Relaxed structures: LiBa2ReO6

In LiBa2ReO6, every Li atom was replaced by K or Ag. Each began in the structure of LiBa2ReO6, and the atoms and the lattice relaxed within its symmetry.

LiBa2ReO6 (Fm-3m), relaxed in HSE06 (VASP) (doubtful: two programs disagree under PBEsol):
{"group": "Fm-3m", "cell": {"a": 8.118}, "sites": [["Ba", "8c", 0.25, 0.25, 0.25], ["Li", "4a", 0, 0, 0], ["O", "24e", 0, 0, 0.2686], ["Re", "4b", 0, 0, 0.5]]}

LiBa2ReO6 (Fm-3m), relaxed in vdW-DF3-opt2 (Quantum ESPRESSO):
{"group": "Fm-3m", "cell": {"a": 8.119}, "sites": [["Ba", "8c", 0.25, 0.25, 0.25], ["Li", "4a", 0, 0, 0], ["O", "24e", 0, 0, 0.2667], ["Re", "4b", 0, 0, 0.5]]}

LiBa2ReO6 (Fm-3m), relaxed in SCAN (VASP):
{"group": "Fm-3m", "cell": {"a": 8.112}, "sites": [["Ba", "8c", 0.25, 0.25, 0.25], ["Li", "4a", 0, 0, 0], ["O", "24e", 0, 0, 0.2672], ["Re", "4b", 0, 0, 0.5]]}

LiBa2ReO6 (Fm-3m), relaxed in vdW-DF-cx (SIESTA):
{"group": "Fm-3m", "cell": {"a": 8.106}, "sites": [["Ba", "8c", 0.25, 0.25, 0.25], ["Li", "4a", 0, 0, 0], ["O", "24e", 0, 0, 0.2663], ["Re", "4b", 0, 0, 0.5]]}

KBa2ReO6 (Fm-3m), unstable to distortion according to a learned potential, relaxed in PBEsol (VASP):
{"group": "Fm-3m", "cell": {"a": 8.595}, "sites": [["Ba", "8c", 0.25, 0.25, 0.25], ["K", "4a", 0, 0, 0], ["O", "24e", 0, 0, 0.2809], ["Re", "4b", 0, 0, 0.5]]}

KBa2ReO6 (Fm-3m), unstable to distortion according to a learned potential, relaxed in r2SCAN (VASP):
{"group": "Fm-3m", "cell": {"a": 8.644}, "sites": [["Ba", "8c", 0.25, 0.25, 0.25], ["K", "4a", 0, 0, 0], ["O", "24e", 0, 0, 0.2824], ["Re", "4b", 0, 0, 0.5]]}

KBa2ReO6 (Fm-3m), unstable to distortion according to a learned potential, relaxed in vdW-DF3-opt2 (Quantum ESPRESSO):
{"group": "Fm-3m", "cell": {"a": 8.621}, "sites": [["Ba", "8c", 0.25, 0.25, 0.25], ["K", "4a", 0, 0, 0], ["O", "24e", 0, 0, 0.2816], ["Re", "4b", 0, 0, 0.5]]}

KBa2ReO6 (Fm-3m), unstable to distortion according to a learned potential, relaxed in SCAN (VASP):
{"group": "Fm-3m", "cell": {"a": 8.624}, "sites": [["Ba", "8c", 0.25, 0.25, 0.25], ["K", "4a", 0, 0, 0], ["O", "24e", 0, 0, 0.2824], ["Re", "4b", 0, 0, 0.5]]}

KBa2ReO6 (Fm-3m), unstable to distortion according to a learned potential, relaxed in vdW-DF-cx (SIESTA):
{"group": "Fm-3m", "cell": {"a": 8.612}, "sites": [["Ba", "8c", 0.25, 0.25, 0.25], ["K", "4a", 0, 0, 0], ["O", "24e", 0, 0, 0.2813], ["Re", "4b", 0, 0, 0.5]]}

AgBa2ReO6 (Fm-3m), unstable to distortion according to a learned potential, relaxed in PBEsol (VASP):
{"group": "Fm-3m", "cell": {"a": 8.386}, "sites": [["Ag", "4a", 0, 0, 0], ["Ba", "8c", 0.25, 0.25, 0.25], ["O", "24e", 0, 0, 0.2749], ["Re", "4b", 0, 0, 0.5]]}

AgBa2ReO6 (Fm-3m), unstable to distortion according to a learned potential, relaxed in r2SCAN (VASP):
{"group": "Fm-3m", "cell": {"a": 8.449}, "sites": [["Ag", "4a", 0, 0, 0], ["Ba", "8c", 0.25, 0.25, 0.25], ["O", "24e", 0, 0, 0.2769], ["Re", "4b", 0, 0, 0.5]]}

AgBa2ReO6 (Fm-3m), unstable to distortion according to a learned potential, relaxed in vdW-DF3-opt2 (Quantum ESPRESSO):
{"group": "Fm-3m", "cell": {"a": 8.445}, "sites": [["Ag", "4a", 0, 0, 0], ["Ba", "8c", 0.25, 0.25, 0.25], ["O", "24e", 0, 0, 0.2767], ["Re", "4b", 0, 0, 0.5]]}

AgBa2ReO6 (Fm-3m), unstable to distortion according to a learned potential, relaxed in SCAN (VASP):
{"group": "Fm-3m", "cell": {"a": 8.429}, "sites": [["Ag", "4a", 0, 0, 0], ["Ba", "8c", 0.25, 0.25, 0.25], ["O", "24e", 0, 0, 0.2768], ["Re", "4b", 0, 0, 0.5]]}

AgBa2ReO6 (Fm-3m), unstable to distortion according to a learned potential, relaxed in vdW-DF-cx (SIESTA):
{"group": "Fm-3m", "cell": {"a": 8.427}, "sites": [["Ag", "4a", 0, 0, 0], ["Ba", "8c", 0.25, 0.25, 0.25], ["O", "24e", 0, 0, 0.2762], ["Re", "4b", 0, 0, 0.5]]}
